Tetragonal EuFeGe3 from first principles

This crystal was built from EuNiGe3 (I4mm) by replacing Ni by Fe.

Structure relaxed by PBEsol in our DFT code. Also run on that structure: PBEsol+U+SOC (VASP; U = 6 eV on Eu f). Relaxed separately: the hybrid HSE06 (our DFT code).

Computing times, on virtual CPUs of a shared Intel Xeon server
Method | k-points | One run
PBEsol (our DFT code) | 9×9×9 | 2.9 min on 1 CPU
PBEsol+U+SOC (VASP) | 9×9×9 | not given
r2SCAN (our DFT code) | 9×9×9 | 3.1 min on 1 CPU
HSE06 (our DFT code) | 7×7×7 | 2.7 min on 8 CPUs
One run is the wall time to compute the 5-atom cell from scratch, at fixed geometry with those k-points, plus any analysis of its bands, orbitals and charges, which differs between methods.

PBEsol: Without U the 4f levels lie too near the Fermi level. HSE06: An open 4f shell can settle in one of several states, which need not be the lowest. PBEsol+U+SOC: An open 4f shell can settle in one of several states; the spins' axis needn't be the easy one; the orbital moments and any gap depend on which of an open shell's states the run finds, which needn't be the lowest. HSE06 tends to make a metal's bands too wide and its moments too large, so a GGA is often nearer to measurement. Bulk EuFeGe3 was computed with parallel spins. At its relaxed geometry under PBEsol, the lower of two antiparallel starts ends within 15 meV per magnetic atom, so the true order is left open.

Formation energy (eV/atom): PBEsol gives −0.498
Spin moment per atom (μB): PBEsol gives 1.31, HSE06 gives 1.81, PBEsol+U+SOC gives 1.36
Volume per atom (Å³): PBEsol gives 17.80
Bulk modulus (GPa): PBEsol gives 98

It has no band gap in PBEsol, and the states at the Fermi level are mainly Eu f and Fe d. It has none in HSE06 either. r2SCAN in our DFT code disagrees on the formation energy, giving −0.301 eV/atom.

At 0 K, PBEsol finds no imaginary vibration at the zone centre.

The crystal is tetragonal (I4mm). Its primitive cell in POSCAR format:
EuFeGe3
1.0
-4.2552 0 0
0 4.2552 0
2.1276 -2.1276 -4.9145
Fe Ge Eu
1 3 1
Direct
0.6585 0.6585 0.317
0.4318 0.4318 0.8635
0.7489 0.2489 0.4978
0.2489 0.7489 0.4978
0.9946 0.9946 0.9893